Relaxed structures: TaS2

In TaS2, one S atom in 16 (site 3 of 4) was replaced by C, Si or Ge. All runs used one cell of 24 atoms, in which the atoms and the lattice relaxed.

TaS2 (R3m), relaxed in vdW-DF2 (VASP):
{"group": "R3m", "cell": {"a": 3.461, "c": 37.351}, "sites": [["S", "3a", 0, 0, 0.292], ["S", "3a", 0, 0, 0.4575], ["S", "3a", 0, 0, 0.5415], ["S", "3a", 0, 0, 0.7078], ["Ta", "3a", 0, 0, 0.1661], ["Ta", "3a", 0, 0, 0.9999]]}

C substituting for S (site 3 of 4) in TaS2 (R3m), 1 in 16, relaxed in r2SCAN+D3(BJ) (our DFT code):
{"group": "R3m", "cell": {"a": 6.707, "c": 36.025}, "sites": [["C", "3a", 0, 0, 0.4871], ["S", "3a", 0, 0, 0.29], ["S", "3a", 0, 0, 0.5406], ["S", "3a", 0, 0, 0.7075], ["S", "9b", 0.0001, 0.5, 0.2899], ["S", "9b", 0.0003, 0.5001, 0.543], ["S", "9b", 0.0034, 0.5017, 0.4562], ["S", "9b", 0.1669, 0.3338, 0.041], ["Ta", "3a", 0, 0, 0.8331], ["Ta", "3a", 0, 0, 0.9988], ["Ta", "9b", 0.0001, 0.5001, 0.9987], ["Ta", "9b", 0.0172, 0.5086, 0.8326]]}

C substituting for S (site 3 of 4) in TaS2 (R3m), 1 in 16, relaxed in rVV10 (our DFT code):
{"group": "R3m", "cell": {"a": 6.79, "c": 36.126}, "sites": [["C", "3a", 0, 0, 0.4869], ["S", "3a", 0, 0, 0.2895], ["S", "3a", 0, 0, 0.5412], ["S", "3a", 0, 0, 0.7081], ["S", "9b", 0.0001, 0.5, 0.2895], ["S", "9b", 0.0003, 0.5001, 0.5434], ["S", "9b", 0.0035, 0.5018, 0.4555], ["S", "9b", 0.167, 0.334, 0.0417], ["Ta", "3a", 0, 0, 0.833], ["Ta", "3a", 0, 0, 0.9989], ["Ta", "9b", 0.0002, 0.5001, 0.9988], ["Ta", "9b", 0.0169, 0.5085, 0.8324]]}

C substituting for S (site 3 of 4) in TaS2 (R3m), 1 in 16, relaxed in vdW-DF2 (VASP):
{"group": "R3m", "cell": {"a": 6.935, "c": 37.476}, "sites": [["C", "3a", 0, 0, 0.4878], ["S", "3a", 0, 0, 0.2913], ["S", "3a", 0, 0, 0.5408], ["S", "3a", 0, 0, 0.7065], ["S", "9b", 0.0004, 0.5002, 0.5416], ["S", "9b", 0.0029, 0.5014, 0.4568], ["S", "9b", 0.1667, 0.3334, 0.6247], ["S", "9b", 0.167, 0.334, 0.0401], ["Ta", "3a", 0, 0, 0.8327], ["Ta", "3a", 0, 0, 0.9991], ["Ta", "9b", 0.0001, 0.5001, 0.999], ["Ta", "9b", 0.0152, 0.5076, 0.8322]]}

C substituting for S (site 3 of 4) in TaS2 (R3m), 1 in 16, relaxed in HSE06+D3(BJ) (our DFT code):
{"group": "R3m", "cell": {"a": 6.617, "c": 34.518}, "sites": [["C", "3a", 0, 0, 0.0143], ["S", "3a", 0, 0, 0.2121], ["S", "3a", 0, 0, 0.7905], ["S", "3a", 0, 0, 0.9583], ["S", "9b", 0, 0.5, 0.2122], ["S", "9b", 0.0001, 0.5001, 0.9551], ["S", "9b", 0.0011, 0.5005, 0.7902], ["S", "9b", 0.1687, 0.3373, 0.3791], ["Ta", "3a", 0, 0, 0.5011], ["Ta", "3a", 0, 0, 0.6667], ["Ta", "9b", 0.1668, 0.3335, 0.8346], ["Ta", "9b", 0.1752, 0.3505, 0.0008]]}

Si substituting for S (site 3 of 4) in TaS2 (R3m), 1 in 16, relaxed in r2SCAN+D3(BJ) (our DFT code):
{"group": "R3m", "cell": {"a": 6.669, "c": 35.463}, "sites": [["S", "3a", 0, 0, 0.2901], ["S", "3a", 0, 0, 0.4559], ["S", "3a", 0, 0, 0.7093], ["S", "9b", 0.0027, 0.5013, 0.4563], ["S", "9b", 0.0032, 0.5016, 0.7087], ["S", "9b", 0.0075, 0.5037, 0.2889], ["S", "9b", 0.1669, 0.3339, 0.8764], ["Si", "3a", 0, 0, 0.55], ["Ta", "3a", 0, 0, 0.1663], ["Ta", "3a", 0, 0, 0.9978], ["Ta", "9b", 0.0069, 0.5035, 0.1665], ["Ta", "9b", 0.167, 0.334, 0.3329]]}

Si substituting for S (site 3 of 4) in TaS2 (R3m), 1 in 16, relaxed in rVV10 (our DFT code):
{"group": "R3m", "cell": {"a": 6.745, "c": 35.873}, "sites": [["S", "3a", 0, 0, 0.0449], ["S", "3a", 0, 0, 0.2099], ["S", "3a", 0, 0, 0.7902], ["S", "9b", 0.0004, 0.5002, 0.9569], ["S", "9b", 0.168, 0.3359, 0.1239], ["S", "9b", 0.168, 0.336, 0.3777], ["S", "9b", 0.1698, 0.3396, 0.5443], ["Si", "3a", 0, 0, 0.9496], ["Ta", "3a", 0, 0, 0.3339], ["Ta", "3a", 0, 0, 0.5016], ["Ta", "9b", 0.0006, 0.5003, 0.5001], ["Ta", "9b", 0.17, 0.34, 0.6674]]}

Si substituting for S (site 3 of 4) in TaS2 (R3m), 1 in 16, relaxed in vdW-DF2 (VASP) (doubtful: this method may have relaxed the cell to another structure than the given one):
{"group": "R3m", "cell": {"a": 7.036, "c": 37.142}, "sites": [["S", "3a", 0, 0, 0.2076], ["S", "3a", 0, 0, 0.7928], ["S", "3a", 0, 0, 0.9659], ["S", "9b", 0.0003, 0.5001, 0.2076], ["S", "9b", 0.0012, 0.5006, 0.7926], ["S", "9b", 0.1684, 0.3367, 0.3755], ["S", "9b", 0.1709, 0.3419, 0.2895], ["Si", "3a", 0, 0, 0.0325], ["Ta", "3a", 0, 0, 0.4998], ["Ta", "3a", 0, 0, 0.6658], ["Ta", "9b", 0.0003, 0.5002, 0.5003], ["Ta", "9b", 0.1844, 0.3688, 0.9993]]}

Ge substituting for S (site 3 of 4) in TaS2 (R3m), 1 in 16, relaxed in r2SCAN+D3(BJ) (our DFT code):
{"group": "R3m", "cell": {"a": 6.62, "c": 36.039}, "sites": [["Ge", "3a", 0, 0, 0.0572], ["S", "3a", 0, 0, 0.2092], ["S", "3a", 0, 0, 0.7904], ["S", "3a", 0, 0, 0.9548], ["S", "9b", 0.0018, 0.5009, 0.2091], ["S", "9b", 0.005, 0.5025, 0.79], ["S", "9b", 0.0056, 0.5028, 0.9557], ["S", "9b", 0.1667, 0.3334, 0.3752], ["Ta", "3a", 0, 0, 0.4993], ["Ta", "3a", 0, 0, 0.6655], ["Ta", "9b", 0.0092, 0.5046, 0.6645], ["Ta", "9b", 0.1669, 0.3337, 0.8331]]}

Ge substituting for S (site 3 of 4) in TaS2 (R3m), 1 in 16, relaxed in rVV10 (our DFT code):
{"group": "R3m", "cell": {"a": 6.703, "c": 36.558}, "sites": [["Ge", "3a", 0, 0, 0.9424], ["S", "3a", 0, 0, 0.0461], ["S", "3a", 0, 0, 0.2093], ["S", "3a", 0, 0, 0.7903], ["S", "9b", 0.0002, 0.5001, 0.9587], ["S", "9b", 0.1671, 0.3343, 0.1235], ["S", "9b", 0.1681, 0.3362, 0.5427], ["S", "9b", 0.1693, 0.3387, 0.3784], ["Ta", "3a", 0, 0, 0.3351], ["Ta", "3a", 0, 0, 0.4996], ["Ta", "9b", 0.1667, 0.3334, 0.833], ["Ta", "9b", 0.1712, 0.3423, 0.6697]]}

Ge substituting for S (site 3 of 4) in TaS2 (R3m), 1 in 16, relaxed in vdW-DF2 (VASP):
{"group": "R3m", "cell": {"a": 6.869, "c": 38.302}, "sites": [["Ge", "3a", 0, 0, 0.0551], ["S", "3a", 0, 0, 0.208], ["S", "3a", 0, 0, 0.7935], ["S", "3a", 0, 0, 0.9551], ["S", "9b", 0.0001, 0.5001, 0.7938], ["S", "9b", 0.0003, 0.5002, 0.0385], ["S", "9b", 0.0053, 0.5026, 0.9562], ["S", "9b", 0.1667, 0.3334, 0.5416], ["Ta", "3a", 0, 0, 0.5014], ["Ta", "3a", 0, 0, 0.6641], ["Ta", "9b", 0.0001, 0.5, 0.5009], ["Ta", "9b", 0.0114, 0.5057, 0.6629]]}

Ge substituting for S (site 3 of 4) in TaS2 (R3m), 1 in 16, relaxed in HSE06+D3(BJ) (our DFT code) (doubtful: the result may have an error that comes from the set-up or the analysis):
{"group": "R3m", "cell": {"a": 6.499, "c": 34.536}, "sites": [["Ge", "3a", 0, 0, 0.0612], ["S", "3a", 0, 0, 0.2115], ["S", "3a", 0, 0, 0.7882], ["S", "3a", 0, 0, 0.953], ["S", "9b", 0.003, 0.5015, 0.2113], ["S", "9b", 0.0058, 0.5029, 0.9535], ["S", "9b", 0.0089, 0.5045, 0.7872], ["S", "9b", 0.1668, 0.3337, 0.3773], ["Ta", "3a", 0, 0, 0.499], ["Ta", "3a", 0, 0, 0.6654], ["Ta", "9b", 0.0071, 0.5036, 0.6643], ["Ta", "9b", 0.1669, 0.3338, 0.8332]]}
